Relaxed structures: InAl3N4

A uniaxial stress strained InAl3N4 along [001]. Positive strain is tensile. Indices refer to the conventional cell of the ordered crystal (Cm). The atoms and the rest of the lattice relaxed, so that the only stress is the imposed one.

InAl3N4 (Cm), relaxed in PBE+D3(BJ) (CP2K):
{"group": "Cm", "cell": {"a": 11.807, "b": 3.208, "c": 5.582, "beta": 117.75}, "sites": [["Al", "2a", 0.2455, 0.5, 0.4127], ["Al", "2a", 0.2566, 0, 0.9243], ["Al", "2a", 0.4985, 0.5, 0.3347], ["In", "2a", 0.0025, 0.5, 0.8318], ["N", "2a", 0.1873, 0, 0.5255], ["N", "2a", 0.2065, 0.5, 0.0371], ["N", "2a", 0.424, 0.5, 0.5636], ["N", "2a", 0.4391, 0, 0.1303]]}

InAl3N4 (Cm), -1% uniaxial strain along [001], relaxed in PBEsol (VASP):
{"group": "Cm", "cell": {"a": 11.769, "b": 3.217, "c": 5.518, "beta": 117.53}, "sites": [["Al", "2a", 0.2456, 0.5, 0.4135], ["Al", "2a", 0.2566, 0, 0.9242], ["Al", "2a", 0.4985, 0.5, 0.3343], ["In", "2a", 0.0028, 0.5, 0.831], ["N", "2a", 0.1871, 0, 0.5244], ["N", "2a", 0.2057, 0.5, 0.0352], ["N", "2a", 0.4245, 0.5, 0.5672], ["N", "2a", 0.4392, 0, 0.1303]]}

InAl3N4 (Cm), -1% uniaxial strain along [001], relaxed in PBE+D3(BJ) (CP2K):
{"group": "Cm", "cell": {"a": 11.797, "b": 3.218, "c": 5.526, "beta": 117.43}, "sites": [["Al", "2a", 0.0017, 0, 0.6657], ["Al", "2a", 0.243, 0.5, 0.0756], ["Al", "2a", 0.2546, 0, 0.5866], ["In", "2a", 0.4966, 0, 0.1685], ["N", "2a", 0.061, 0.5, 0.8688], ["N", "2a", 0.0765, 0, 0.435], ["N", "2a", 0.2933, 0, 0.9639], ["N", "2a", 0.3133, 0.5, 0.4759]]}

InAl3N4 (Cm), -0.5% uniaxial strain along [001], relaxed in PBEsol (VASP):
{"group": "Cm", "cell": {"a": 11.774, "b": 3.211, "c": 5.546, "beta": 117.69}, "sites": [["Al", "2a", 0.2456, 0.5, 0.4131], ["Al", "2a", 0.2564, 0, 0.924], ["Al", "2a", 0.4986, 0.5, 0.3345], ["In", "2a", 0.0024, 0.5, 0.8312], ["N", "2a", 0.1873, 0, 0.5251], ["N", "2a", 0.2056, 0.5, 0.0357], ["N", "2a", 0.4247, 0.5, 0.5665], ["N", "2a", 0.4393, 0, 0.1298]]}

InAl3N4 (Cm), -0.5% uniaxial strain along [001], relaxed in PBE+D3(BJ) (CP2K):
{"group": "Cm", "cell": {"a": 11.802, "b": 3.213, "c": 5.554, "beta": 117.59}, "sites": [["Al", "2a", 0.0016, 0, 0.6655], ["Al", "2a", 0.2432, 0.5, 0.0756], ["Al", "2a", 0.2545, 0, 0.587], ["In", "2a", 0.497, 0, 0.1683], ["N", "2a", 0.061, 0.5, 0.8693], ["N", "2a", 0.0762, 0, 0.4357], ["N", "2a", 0.2934, 0, 0.9634], ["N", "2a", 0.313, 0.5, 0.4752]]}

InAl3N4 (Cm), +0.5% uniaxial strain along [001], relaxed in PBEsol (VASP):
{"group": "Cm", "cell": {"a": 11.782, "b": 3.201, "c": 5.602, "beta": 118.0}, "sites": [["Al", "2a", 0.0013, 0, 0.665], ["Al", "2a", 0.2439, 0.5, 0.0762], ["Al", "2a", 0.2544, 0, 0.5876], ["In", "2a", 0.4984, 0, 0.1685], ["N", "2a", 0.0605, 0.5, 0.8711], ["N", "2a", 0.0748, 0, 0.4347], ["N", "2a", 0.2945, 0, 0.9633], ["N", "2a", 0.3121, 0.5, 0.4737]]}

InAl3N4 (Cm), +0.5% uniaxial strain along [001], relaxed in PBE+D3(BJ) (CP2K):
{"group": "Cm", "cell": {"a": 11.811, "b": 3.203, "c": 5.61, "beta": 117.91}, "sites": [["Al", "2a", 0.2455, 0.5, 0.4124], ["Al", "2a", 0.2565, 0, 0.9242], ["Al", "2a", 0.4985, 0.5, 0.335], ["In", "2a", 0.0021, 0.5, 0.8319], ["N", "2a", 0.1875, 0, 0.5261], ["N", "2a", 0.2064, 0.5, 0.0375], ["N", "2a", 0.4242, 0.5, 0.563], ["N", "2a", 0.4392, 0, 0.1299]]}

InAl3N4 (Cm), +1% uniaxial strain along [001], relaxed in PBEsol (VASP):
{"group": "Cm", "cell": {"a": 11.786, "b": 3.197, "c": 5.63, "beta": 118.16}, "sites": [["Al", "2a", 0.2456, 0.5, 0.412], ["Al", "2a", 0.2559, 0, 0.9237], ["Al", "2a", 0.4988, 0.5, 0.3352], ["In", "2a", 0.0012, 0.5, 0.8316], ["N", "2a", 0.1882, 0, 0.527], ["N", "2a", 0.2054, 0.5, 0.0372], ["N", "2a", 0.4254, 0.5, 0.5648], ["N", "2a", 0.4396, 0, 0.1285]]}

InAl3N4 (Cm), +1% uniaxial strain along [001], relaxed in PBE+D3(BJ) (CP2K):
{"group": "Cm", "cell": {"a": 11.815, "b": 3.199, "c": 5.638, "beta": 118.06}, "sites": [["Al", "2a", 0.2455, 0.5, 0.412], ["Al", "2a", 0.2563, 0, 0.9242], ["Al", "2a", 0.4986, 0.5, 0.3352], ["In", "2a", 0.0017, 0.5, 0.832], ["N", "2a", 0.1878, 0, 0.5267], ["N", "2a", 0.2063, 0.5, 0.0379], ["N", "2a", 0.4245, 0.5, 0.5625], ["N", "2a", 0.4393, 0, 0.1295]]}

InAl3N4 (Cm), +1% uniaxial strain along [001], other dimensions held, relaxed in PBEsol (VASP):
{"group": "Cm", "cell": {"a": 11.804, "b": 3.206, "c": 5.63, "beta": 118.08}, "sites": [["Al", "2a", 0.2457, 0.5, 0.4122], ["Al", "2a", 0.2559, 0, 0.9238], ["Al", "2a", 0.4987, 0.5, 0.3351], ["In", "2a", 0.0012, 0.5, 0.8314], ["N", "2a", 0.1881, 0, 0.5266], ["N", "2a", 0.2054, 0.5, 0.0369], ["N", "2a", 0.4254, 0.5, 0.5652], ["N", "2a", 0.4395, 0, 0.1287]]}

InAl3N4 (Cm), +1% uniaxial strain along [001], other dimensions held, relaxed in PBE+D3(BJ) (CP2K):
{"group": "Cm", "cell": {"a": 11.832, "b": 3.208, "c": 5.638, "beta": 117.99}, "sites": [["Al", "2a", 0.0014, 0, 0.6649], ["Al", "2a", 0.2436, 0.5, 0.0757], ["Al", "2a", 0.2544, 0, 0.5878], ["In", "2a", 0.4982, 0, 0.1682], ["N", "2a", 0.0607, 0.5, 0.8703], ["N", "2a", 0.0755, 0, 0.4371], ["N", "2a", 0.2938, 0, 0.9623], ["N", "2a", 0.3123, 0.5, 0.4736]]}
